Relaxed structures: ScInAlN3

In ScInAlN3, every Sc atom was replaced by Ga or Y. Each began in the structure of ScInAlN3, and the atoms and the lattice relaxed within its symmetry.

ScInAlN3 (Imm2), unstable to distortion according to a learned potential, relaxed in r2SCAN (VASP):
{"group": "Imm2", "cell": {"a": 3.107, "b": 4.493, "c": 9.35}, "sites": [["Al", "2a", 0, 0, 0.3322], ["In", "2a", 0, 0, 0.0001], ["N", "2b", 0, 0.5, 0.3272], ["N", "2b", 0, 0.5, 0.687], ["N", "2b", 0, 0.5, 0.9852], ["Sc", "2a", 0, 0, 0.6683]]}

ScInAlN3 (Imm2), unstable to distortion according to a learned potential, relaxed in rSCAN (VASP):
{"group": "Imm2", "cell": {"a": 3.102, "b": 4.486, "c": 9.335}, "sites": [["Al", "2a", 0, 0, 0.3322], ["In", "2a", 0, 0, 0.0002], ["N", "2b", 0, 0.5, 0.3271], ["N", "2b", 0, 0.5, 0.6869], ["N", "2b", 0, 0.5, 0.9853], ["Sc", "2a", 0, 0, 0.6684]]}

GaInAlN3 (Imm2), unstable to distortion according to a learned potential, relaxed in r2SCAN (VASP):
{"group": "Imm2", "cell": {"a": 3.037, "b": 4.373, "c": 9.22}, "sites": [["Al", "2a", 0, 0, 0.3306], ["Ga", "2a", 0, 0, 0.6717], ["In", "2a", 0, 0, 0.0022], ["N", "2b", 0, 0.5, 0.3187], ["N", "2b", 0, 0.5, 0.6855], ["N", "2b", 0, 0.5, 0.9913]]}

YInAlN3 (Imm2), unstable to distortion according to a learned potential, relaxed in r2SCAN (VASP):
{"group": "Imm2", "cell": {"a": 3.189, "b": 4.693, "c": 9.6}, "sites": [["Al", "2a", 0, 0, 0.3336], ["In", "2a", 0, 0, 0.9978], ["N", "2b", 0, 0.5, 0.3377], ["N", "2b", 0, 0.5, 0.6881], ["N", "2b", 0, 0.5, 0.9772], ["Y", "2a", 0, 0, 0.6656]]}

YInAlN3 (Imm2), unstable to distortion according to a learned potential, relaxed in rSCAN (VASP):
{"group": "Imm2", "cell": {"a": 3.186, "b": 4.685, "c": 9.589}, "sites": [["Al", "2a", 0, 0, 0.3336], ["In", "2a", 0, 0, 0.9977], ["N", "2b", 0, 0.5, 0.3377], ["N", "2b", 0, 0.5, 0.6881], ["N", "2b", 0, 0.5, 0.9773], ["Y", "2a", 0, 0, 0.6656]]}

GaInAlN3 (Imm2), held on the lattice of ScInAlN3, relaxed in r2SCAN (VASP):
{"group": "Imm2", "cell": {"a": 3.107, "b": 4.493, "c": 9.35}, "sites": [["Al", "2a", 0, 0, 0.3307], ["Ga", "2a", 0, 0, 0.6736], ["In", "2a", 0, 0, 0.0027], ["N", "2b", 0, 0.5, 0.3181], ["N", "2b", 0, 0.5, 0.6852], ["N", "2b", 0, 0.5, 0.9897]]}
